Crystal record: In5P3As2 (C2)

In5P3As2 was derived from Ga5P3As2 (C2; itself made from GaP by substitution) by replacing Ga by In.

Method
r2SCAN: meta-GGA DFT (VASP), gave the structure
HSE06@PBE: hybrid DFT (GPAW), at the r2SCAN geometry
PBEsol: plane-wave DFT (VASP), relaxed for itself

Computing times, on virtual CPUs of a shared Intel Xeon server
Method | k-points | One run
r2SCAN (VASP) | 6×6×5 | not given
PBEsol (VASP) | 6×6×5 | not given
r2SCAN+D3(BJ) (GPAW) | 6×6×5 | 15 min on 8 CPUs
HSE06@PBE (GPAW) | 3×3×3 | 5.6 min on 4 CPUs
One run is the wall time to compute the 10-atom cell from scratch, at fixed geometry with those k-points, plus any analysis of its bands, orbitals and charges, which differs between methods.

The formation energy's elemental references include orthorhombic P.

Structure
{"space_group": "C2 (No. 5)", "abc_angstrom": [13.375, 5.984, 9.459], "angles": [90, 134.97, 90], "sites": [["P", "4c", 0.1019, 0.75, 0.3033], ["P", "2b", 0, 0.2501, 0.5], ["In", "2a", 0, 0.9859, 0], ["In", "4c", 0.1978, 0.0068, 0.594], ["In", "4c", 0.406, 0.0002, 0.2077], ["As", "4c", 0.2, 0.25, 0.1016]]}

Stability
At 0 K, the machine-learned potential PET-MAD-S 1.6 finds no imaginary vibration in a supercell of 40 atoms.

Properties
Property | r2SCAN | HSE06@PBE | PBEsol
Band gap (eV) | 0.64 | 0.81 | 0.17
Formation energy (eV/atom) | −0.378 | n/a | −0.198
Volume per atom (Å³) | 26.78 | n/a | 26.48
Harmonic-mean electron mass (m_e) | 0.046 | n/a | n/a
Harmonic-mean hole mass (m_e) | 0.11 | n/a | n/a

In r2SCAN the gap is direct; the valence edge is mainly P p and As p; the conduction edge is mainly In s and P s.

Experiment
The measured band gap is 0.9263 eV at 4 K (Merritt et al., 2014; on samples of about this composition whose sites are disordered), while HSE06@PBE gives 0.81 eV.